Relaxed structures: WMoS2Se2

Sheets with different numbers of (001) layers were taken from layered WMoS2Se2, stacked as in the bulk. Indices refer to the conventional cell of the ordered crystal (Pm). Each sheet stands free in vacuum, and its atoms and in-plane lattice relaxed.

WMoS2Se2 (Pm), relaxed in r2SCAN+D3(BJ) (VASP):
{"group": "Pm", "cell": {"a": 5.595, "b": 3.237, "c": 12.784, "beta": 90.92}, "sites": [["Mo", "1a", 0.1725, 0, 0.7493], ["Mo", "1a", 0.8333, 0, 0.2504], ["S", "1a", 0.1638, 0, 0.1322], ["S", "1b", 0.3285, 0.5, 0.6287], ["S", "1b", 0.3362, 0.5, 0.8705], ["S", "1b", 0.6707, 0.5, 0.3687], ["Se", "1a", 0.173, 0, 0.384], ["Se", "1a", 0.8273, 0, 0.6185], ["Se", "1a", 0.8385, 0, 0.8804], ["Se", "1b", 0.6626, 0.5, 0.1169], ["W", "1b", 0.335, 0.5, 0.2505], ["W", "1b", 0.6586, 0.5, 0.7497]]}

WMoS2Se2 (Pm), relaxed in PBE+D3(BJ) (GPAW):
{"group": "Pm", "cell": {"a": 5.557, "b": 3.216, "c": 12.5, "beta": 90.99}, "sites": [["Mo", "1a", 0.172, 0, 0.7492], ["Mo", "1a", 0.8336, 0, 0.2506], ["S", "1a", 0.1631, 0, 0.1281], ["S", "1b", 0.3277, 0.5, 0.6249], ["S", "1b", 0.3359, 0.5, 0.8743], ["S", "1b", 0.6714, 0.5, 0.3727], ["Se", "1a", 0.1732, 0, 0.3884], ["Se", "1a", 0.827, 0, 0.6139], ["Se", "1a", 0.8397, 0, 0.8848], ["Se", "1b", 0.6626, 0.5, 0.1129], ["W", "1b", 0.3347, 0.5, 0.2505], ["W", "1b", 0.659, 0.5, 0.7498]]}

A sheet of WMoS2Se2 (Pm), 2 layers, relaxed in r2SCAN+D3(BJ) (VASP):
12
Lattice="5.5964 0 0 0 3.2379 0 0 0 22.659" pbc="T T F"
Se 3.68 1.619 6.427
S 0.882 0 6.632
Mo 4.605 0 8.139
W 1.819 1.619 8.141
S 3.672 1.619 9.652
Se 0.883 0 9.848
Se 4.491 0 12.871
S 1.697 1.619 13.003
Mo 0.798 0 14.547
W 3.521 1.619 14.55
S 1.693 1.619 16.091
Se 4.496 0 16.227

A sheet of WMoS2Se2 (Pm), 2 layers, relaxed in PBE+D3(BJ) (GPAW):
12
Lattice="5.5597 0 0 0 3.2181 0 0 0 22.659" pbc="T T F"
Se 3.663 1.609 6.486
S 0.878 0 6.686
Mo 4.58 0 8.214
W 1.81 1.609 8.213
S 3.654 1.609 9.741
Se 0.88 0 9.937
Se 4.459 0 12.779
S 1.68 1.609 12.917
Mo 0.785 0 14.473
W 3.497 1.609 14.477
S 1.675 1.609 16.032
Se 4.466 0 16.173
